Trigonal AlGa3N2P2 from first principles

AlGa3N2P2 was modelled from Al2NP (P3m1; itself made from BN by substitution) by replacing 75% of the Al by Ga in an ordered pattern. Its cell repeats the parent's along one axis only, so it is a superlattice, whose gap and energy can be far from those of a well-mixed alloy.

Method
PBEsol: plane-wave DFT, gave the structure
PET-OMAD-S: machine-learned potential, relaxed for itself
r2SCAN+D3(BJ)-ATM: meta-GGA DFT, relaxed for itself

Computing times, on virtual CPUs of a shared Intel Xeon (Granite Rapids) server
Method | k-points | One run
PBEsol | 13×13×3 | 82 s on 1 CPU
r2SCAN+D3(BJ)-ATM | 13×13×3 | 59 s on 1 CPU
PET-OMAD-S | n/a | under 1 s on 1 CPU
One run is the wall time to compute the 8-atom cell from scratch, at fixed geometry with those k-points, plus any analysis of its bands, orbitals and charges, which differs between methods.

The density of states is a broadened average over interpolated bands, and can be 20% or more from the value at the Fermi level itself. The formation energy's elemental references include orthorhombic P.

Properties
Property | PBEsol | PET-OMAD-S | r2SCAN+D3(BJ)-ATM
Formation energy (eV/atom) | −0.310 | −0.332 | −0.405
Volume per atom (Å³) | 15.47 | 15.47 | 15.40
Bulk modulus (GPa) | 111 | 109 | n/a
Density of states within 0.4 eV of E_F (states/eV per atom) | 0.08 | n/a | 0.05
Shear modulus (GPa) | 53 | 53 | n/a

It has no band gap in PBEsol.

Stability
At 0 K, PBEsol finds no imaginary vibration at the zone centre.

Structure
The crystal is trigonal (P3m1). Its primitive cell in extended XYZ format, in Å:
8
Lattice="3.5014 0 0 -1.7507 3.0323 0 0 0 11.66" pbc="T T T"
N 1.751 1.011 0.736
N 1.751 1.011 6.587
Ga 0 0 6.038
Ga 0 0 0.184
Ga 1.751 1.011 2.685
Al 1.751 1.011 8.478
P 0 0 3.686
P 0 0 9.499